Monoclinic ZrMoPt4Si6 from first principles

The starting structure is that of MoPt2Si3 (Pmc2_1), with 1/2 of the Mo replaced by Zr in one ordered arrangement.

The geometry is from PBEsol (VASP, 450 eV cutoff) under symmetry constraints. Values from the machine-learned potential PET-OMat-S follow a separate relaxation.

Computing times, on virtual CPUs of a shared server
Method | k-points | One run
PBEsol (VASP) | 6×10×4 | 2.7 min on 4 CPUs
PET-OMat-S | n/a | under 1 s on 1 CPU
One run is the wall time to compute the 12-atom cell from scratch, at fixed geometry with those k-points, plus any analysis of its bands, orbitals and charges, which differs between methods.

The density of states is a broadened average over interpolated bands, and can be 20% or more from the value at the Fermi level itself. The k-mesh alone can make changes of about 3% in the density of states, so its trend here is hardly resolved.

The crystal is monoclinic (Pm). Its primitive cell in extended XYZ format, in Å:
12
Lattice="-0.0115 0 -5.503 0 3.5505 0 9.3525 0 0.0004" pbc="T T T"
Si 5.275 1.775 -0.77
Si 2.086 1.775 -1.047
Si 8.259 0 -1.909
Si 3.899 1.775 -3.716
Si 7.381 1.775 -3.787
Si 1.146 0 -4.65
Zr 5.596 0 -2.763
Mo 3.632 0 -5.498
Pt 6.743 0 -0.008
Pt 9.091 1.775 -0.047
Pt 2.608 0 -2.743
Pt 0.337 1.775 -2.79

Property | Method and value
Formation energy (eV/atom) | PBEsol gives −0.719, PET-OMat-S gives −0.629
Volume per atom (Å³) | PBEsol gives 15.23, PET-OMat-S gives 15.68
Bulk modulus (GPa) | PET-OMat-S gives 159
Density of states within 0.4 eV of E_F (states/eV per atom) | PBEsol gives 0.28

It has no band gap in PBEsol.

At 0 K, PET-OMat-S finds no imaginary vibration in a supercell of 48 atoms.